Relaxed structures: Ag2FeBr4

In Ag2FeBr4, a fraction x of the Ag atoms was replaced by Na. Every composition used one cell of 7 atoms with 2 of these sites, and the atoms and the lattice relaxed.

Ag2FeBr4 (Cmmm), spin-polarized, relaxed in HSE06 (our DFT code):
{"group": "Cmmm", "cell": {"a": 8.442, "b": 11.63, "c": 3.89}, "sites": [["Ag", "4e", 0.25, 0.25, 0], ["Br", "4g", 0.2168, 0.5, 0], ["Br", "4j", 0, 0.2706, 0.5], ["Fe", "2c", 0, 0.5, 0.5]]}

Ag2FeBr4 (Cmmm), spin-polarized, relaxed in PBEsol (our DFT code):
{"group": "Cmmm", "cell": {"a": 8.333, "b": 11.21, "c": 3.754}, "sites": [["Ag", "4e", 0.25, 0.25, 0], ["Br", "4g", 0.2176, 0.5, 0], ["Br", "4j", 0, 0.268, 0.5], ["Fe", "2c", 0, 0.5, 0.5]]}

Ag2FeBr4 (Cmmm), spin-polarized, relaxed in r2SCAN (our DFT code):
{"group": "Cmmm", "cell": {"a": 8.376, "b": 11.513, "c": 3.854}, "sites": [["Ag", "4e", 0.25, 0.25, 0], ["Br", "4g", 0.2187, 0.5, 0], ["Br", "4j", 0, 0.2683, 0.5], ["Fe", "2c", 0, 0.5, 0.5]]}

Ag2FeBr4 (Cmmm), spin-polarized, relaxed in r2SCAN-L (VASP):
{"group": "Cmmm", "cell": {"a": 8.447, "b": 11.564, "c": 3.842}, "sites": [["Ag", "4e", 0.25, 0.25, 0], ["Br", "4g", 0.2171, 0.5, 0], ["Br", "4j", 0, 0.2691, 0.5], ["Fe", "2c", 0, 0.5, 0.5]]}

Ag2FeBr4 (Cmmm), spin-polarized, relaxed in HISS (our DFT code):
{"group": "Cmmm", "cell": {"a": 8.421, "b": 11.53, "c": 3.914}, "sites": [["Ag", "4e", 0.25, 0.25, 0], ["Br", "4g", 0.2168, 0.5, 0], ["Br", "4j", 0, 0.2696, 0.5], ["Fe", "2c", 0, 0.5, 0.5]]}

Ag2FeBr4 (Cmmm), spin-polarized, relaxed in optB88-vdW (SIESTA):
{"group": "Cmmm", "cell": {"a": 8.329, "b": 11.399, "c": 3.835}, "sites": [["Ag", "4e", 0.25, 0.25, 0], ["Br", "4g", 0.2227, 0.5, 0], ["Br", "4j", 0, 0.2673, 0.5], ["Fe", "2c", 0, 0.5, 0.5]]}

NaAgFeBr4 (P2/m), spin-polarized, relaxed in PBEsol (our DFT code):
{"group": "P2/m", "cell": {"a": 6.993, "b": 3.838, "c": 7.245, "beta": 107.33}, "sites": [["Ag", "1c", 0, 0, 0.5], ["Br", "2m", 0.2825, 0, 0.292], ["Br", "2n", 0.2663, 0.5, 0.7186], ["Fe", "1h", 0.5, 0.5, 0.5], ["Na", "1d", 0.5, 0, 0]]}

NaAgFeBr4 (P2/m), spin-polarized, relaxed in r2SCAN (our DFT code):
{"group": "P2/m", "cell": {"a": 6.993, "b": 3.987, "c": 7.224, "beta": 106.73}, "sites": [["Ag", "1c", 0, 0, 0.5], ["Br", "2m", 0.282, 0, 0.291], ["Br", "2n", 0.2695, 0.5, 0.7274], ["Fe", "1h", 0.5, 0.5, 0.5], ["Na", "1d", 0.5, 0, 0]]}

NaAgFeBr4 (P2/m), spin-polarized, relaxed in HISS (our DFT code):
{"group": "P2/m", "cell": {"a": 7.049, "b": 3.999, "c": 7.291, "beta": 106.78}, "sites": [["Ag", "1c", 0, 0, 0.5], ["Br", "2m", 0.283, 0, 0.2925], ["Br", "2n", 0.2709, 0.5, 0.7262], ["Fe", "1h", 0.5, 0.5, 0.5], ["Na", "1d", 0.5, 0, 0]]}

NaAgFeBr4 (P2/m), spin-polarized, relaxed in optB88-vdW (SIESTA):
{"group": "P2/m", "cell": {"a": 7.059, "b": 3.915, "c": 7.102, "beta": 108.63}, "sites": [["Ag", "1c", 0, 0, 0.5], ["Br", "2m", 0.2767, 0, 0.2795], ["Br", "2n", 0.2675, 0.5, 0.7277], ["Fe", "1h", 0.5, 0.5, 0.5], ["Na", "1d", 0.5, 0, 0]]}

Na2FeBr4 (Cmmm), spin-polarized, relaxed in HISS (our DFT code):
{"group": "Cmmm", "cell": {"a": 8.623, "b": 11.659, "c": 4.005}, "sites": [["Br", "4g", 0.2098, 0.5, 0], ["Br", "4j", 0, 0.2745, 0.5], ["Fe", "2c", 0, 0.5, 0.5], ["Na", "4e", 0.25, 0.25, 0]]}

Na2FeBr4 (Cmmm), spin-polarized, relaxed in optB88-vdW (SIESTA):
{"group": "Cmmm", "cell": {"a": 8.333, "b": 11.538, "c": 3.932}, "sites": [["Br", "4g", 0.2192, 0.5, 0], ["Br", "4j", 0, 0.2691, 0.5], ["Fe", "2c", 0, 0.5, 0.5], ["Na", "4e", 0.25, 0.25, 0]]}
